Relaxed structures: HfZrN2

One point defect at a time was put into HfZrN2: N vacancy (next to 3 Hf and 3 Zr); Hf vacancy. The perfect cell has 32 atoms. Its lattice was held, and the atoms relaxed.

A neutral N vacancy (next to 3 Hf and 3 Zr) in HfZrN2 (P-3m1), 32-atom cell, relaxed in r2SCAN (VASP):
{"group": "P3m1", "cell": {"a": 6.32, "c": 10.903}, "sites": [["Hf", "1b", "1/3", "2/3", 0.8736], ["Hf", "1c", "2/3", "1/3", 0.1258], ["Hf", "3d", 0.1666, 0.3333, 0.1227], ["Hf", "3d", 0.3399, 0.17, 0.8777], ["N", "1a", 0, 0, 0.2449], ["N", "1a", 0, 0, 0.5036], ["N", "1a", 0, 0, 0.9946], ["N", "3d", 0.0011, 0.5005, 0.0005], ["N", "3d", 0.5001, 0.0002, 0.7541], ["N", "3d", 0.5001, 0.0003, 0.4997], ["N", "3d", 0.5004, 0.0007, 0.2459], ["Zr", "1b", "1/3", "2/3", 0.3721], ["Zr", "1c", "2/3", "1/3", 0.6283], ["Zr", "3d", 0.1694, 0.3387, 0.6253], ["Zr", "3d", 0.3328, 0.1664, 0.3753]]}

A neutral N vacancy (next to 3 Hf and 3 Zr) in HfZrN2 (P-3m1), 32-atom cell, relaxed in PBEsol (VASP):
{"group": "P3m1", "cell": {"a": 6.284, "c": 10.824}, "sites": [["Hf", "1b", "1/3", "2/3", 0.8738], ["Hf", "1c", "2/3", "1/3", 0.1258], ["Hf", "3d", 0.1666, 0.3333, 0.1227], ["Hf", "3d", 0.3396, 0.1698, 0.878], ["N", "1a", 0, 0, 0.2456], ["N", "1a", 0, 0, 0.5042], ["N", "1a", 0, 0, 0.9944], ["N", "3d", 0, 0.5, 0.4998], ["N", "3d", 0.0005, 0.5002, 0.0003], ["N", "3d", 0.5001, 0.0002, 0.7536], ["N", "3d", 0.5002, 0.0005, 0.2464], ["Zr", "1b", "1/3", "2/3", 0.3724], ["Zr", "1c", "2/3", "1/3", 0.6278], ["Zr", "3d", 0.1694, 0.3388, 0.6245], ["Zr", "3d", 0.3328, 0.1664, 0.3755]]}

A neutral Hf vacancy in HfZrN2 (P-3m1), 32-atom cell, relaxed in r2SCAN (VASP):
{"group": "P3m1", "cell": {"a": 6.32, "c": 10.903}, "sites": [["Hf", "1b", "1/3", "2/3", 0.1291], ["Hf", "3d", 0.0121, 0.506, 0.8753], ["Hf", "3d", 0.3261, 0.1631, 0.1201], ["N", "1c", "2/3", "1/3", 0.2446], ["N", "1c", "2/3", "1/3", 0.501], ["N", "1c", "2/3", "1/3", 0.7559], ["N", "1c", "2/3", "1/3", 0.9981], ["N", "3d", 0.1658, 0.3317, 0.4992], ["N", "3d", 0.1662, 0.3325, 0.2476], ["N", "3d", 0.1754, 0.3509, 0.0047], ["N", "3d", 0.176, 0.3519, 0.7492], ["Zr", "1a", 0, 0, 0.3741], ["Zr", "1b", "1/3", "2/3", 0.6203], ["Zr", "3d", 0.3266, 0.1633, 0.6303], ["Zr", "3d", 0.5012, 0.0025, 0.374]]}

A neutral Hf vacancy in HfZrN2 (P-3m1), 32-atom cell, relaxed in PBEsol (VASP):
{"group": "P3m1", "cell": {"a": 6.284, "c": 10.824}, "sites": [["Hf", "1b", "1/3", "2/3", 0.1291], ["Hf", "3d", 0.0107, 0.5053, 0.8753], ["Hf", "3d", 0.3278, 0.1639, 0.1201], ["N", "1c", "2/3", "1/3", 0.2454], ["N", "1c", "2/3", "1/3", 0.501], ["N", "1c", "2/3", "1/3", 0.7552], ["N", "1c", "2/3", "1/3", 0.9981], ["N", "3d", 0.1656, 0.3311, 0.4992], ["N", "3d", 0.1658, 0.3316, 0.248], ["N", "3d", 0.1746, 0.3492, 0.0044], ["N", "3d", 0.175, 0.3501, 0.7489], ["Zr", "1a", 0, 0, 0.3743], ["Zr", "1b", "1/3", "2/3", 0.6205], ["Zr", "3d", 0.3283, 0.1642, 0.6302], ["Zr", "3d", 0.5011, 0.0022, 0.3741]]}
